Relaxed structures: CsCu2Br3

A uniaxial stress strained CsCu2Br3 along [010]. Positive strain is tensile. The atoms and the rest of the lattice relaxed, so that the only stress is the imposed one.

CsCu2Br3 (Cmcm), relaxed in r2SCAN (VASP):
{"group": "Cmcm", "cell": {"a": 9.674, "b": 12.626, "c": 5.771}, "sites": [["Br", "4c", 0, 0.1275, 0.75], ["Br", "8g", 0.2225, 0.3869, 0.75], ["Cs", "4c", 0, 0.3285, 0.25], ["Cu", "8e", 0.1347, 0, 0]]}

CsCu2Br3 (Cmcm), relaxed in PBEsol (GPAW):
{"group": "Cmcm", "cell": {"a": 9.623, "b": 12.483, "c": 5.611}, "sites": [["Br", "4c", 0, 0.1299, 0.75], ["Br", "8g", 0.2215, 0.3839, 0.75], ["Cs", "4c", 0, 0.328, 0.25], ["Cu", "8e", 0.1353, 0, 0]]}

CsCu2Br3 (Cmcm), -1% uniaxial strain along [010], relaxed in r2SCAN (VASP):
{"group": "Cmcm", "cell": {"a": 9.682, "b": 12.499, "c": 5.798}, "sites": [["Br", "4c", 0, 0.1283, 0.75], ["Br", "8g", 0.2225, 0.3866, 0.75], ["Cs", "4c", 0, 0.3299, 0.25], ["Cu", "8e", 0.1343, 0, 0]]}

CsCu2Br3 (Cmcm), -1% uniaxial strain along [010], relaxed in PBEsol (GPAW):
{"group": "Cmcm", "cell": {"a": 9.632, "b": 12.356, "c": 5.633}, "sites": [["Br", "4c", 0, 0.1307, 0.75], ["Br", "8g", 0.2216, 0.3835, 0.75], ["Cs", "4c", 0, 0.3295, 0.25], ["Cu", "8e", 0.135, 0, 0]]}

CsCu2Br3 (Cmcm), -0.5% uniaxial strain along [010], relaxed in r2SCAN (VASP):
{"group": "Cmcm", "cell": {"a": 9.677, "b": 12.562, "c": 5.785}, "sites": [["Br", "4c", 0, 0.1279, 0.75], ["Br", "8g", 0.2225, 0.3867, 0.75], ["Cs", "4c", 0, 0.3291, 0.25], ["Cu", "8e", 0.1345, 0, 0]]}

CsCu2Br3 (Cmcm), -0.5% uniaxial strain along [010], relaxed in PBEsol (GPAW):
{"group": "Cmcm", "cell": {"a": 9.627, "b": 12.418, "c": 5.623}, "sites": [["Br", "4c", 0, 0.1303, 0.75], ["Br", "8g", 0.2216, 0.3836, 0.75], ["Cs", "4c", 0, 0.3287, 0.25], ["Cu", "8e", 0.1352, 0, 0]]}

CsCu2Br3 (Cmcm), +0.5% uniaxial strain along [010], relaxed in r2SCAN (VASP):
{"group": "Cmcm", "cell": {"a": 9.667, "b": 12.688, "c": 5.761}, "sites": [["Br", "4c", 0, 0.1272, 0.75], ["Br", "8g", 0.2225, 0.387, 0.75], ["Cs", "4c", 0, 0.3278, 0.25], ["Cu", "8e", 0.1348, 0, 0]]}

CsCu2Br3 (Cmcm), +0.5% uniaxial strain along [010], relaxed in PBEsol (GPAW):
{"group": "Cmcm", "cell": {"a": 9.615, "b": 12.543, "c": 5.603}, "sites": [["Br", "4c", 0, 0.1295, 0.75], ["Br", "8g", 0.2216, 0.3841, 0.75], ["Cs", "4c", 0, 0.3272, 0.25], ["Cu", "8e", 0.1354, 0, 0]]}

CsCu2Br3 (Cmcm), +1% uniaxial strain along [010], relaxed in r2SCAN (VASP):
{"group": "Cmcm", "cell": {"a": 9.665, "b": 12.751, "c": 5.749}, "sites": [["Br", "4c", 0, 0.1268, 0.75], ["Br", "8g", 0.2224, 0.3873, 0.75], ["Cs", "4c", 0, 0.3271, 0.25], ["Cu", "8e", 0.1349, 0, 0]]}

CsCu2Br3 (Cmcm), +1% uniaxial strain along [010], relaxed in PBEsol (GPAW):
{"group": "Cmcm", "cell": {"a": 9.611, "b": 12.605, "c": 5.591}, "sites": [["Br", "4c", 0, 0.1291, 0.75], ["Br", "8g", 0.2216, 0.3842, 0.75], ["Cs", "4c", 0, 0.3265, 0.25], ["Cu", "8e", 0.1356, 0, 0]]}

CsCu2Br3 (Cmcm), +1% uniaxial strain along [010], other dimensions held, relaxed in r2SCAN (VASP):
{"group": "Cmcm", "cell": {"a": 9.671, "b": 12.751, "c": 5.773}, "sites": [["Br", "4c", 0, 0.1265, 0.75], ["Br", "8g", 0.2228, 0.3875, 0.75], ["Cs", "4c", 0, 0.3274, 0.25], ["Cu", "8e", 0.1349, 0, 0]]}

CsCu2Br3 (Cmcm), +1% uniaxial strain along [010], other dimensions held, relaxed in PBEsol (GPAW):
{"group": "Cmcm", "cell": {"a": 9.622, "b": 12.605, "c": 5.611}, "sites": [["Br", "4c", 0, 0.1288, 0.75], ["Br", "8g", 0.2219, 0.3845, 0.75], ["Cs", "4c", 0, 0.3265, 0.25], ["Cu", "8e", 0.1354, 0, 0]]}
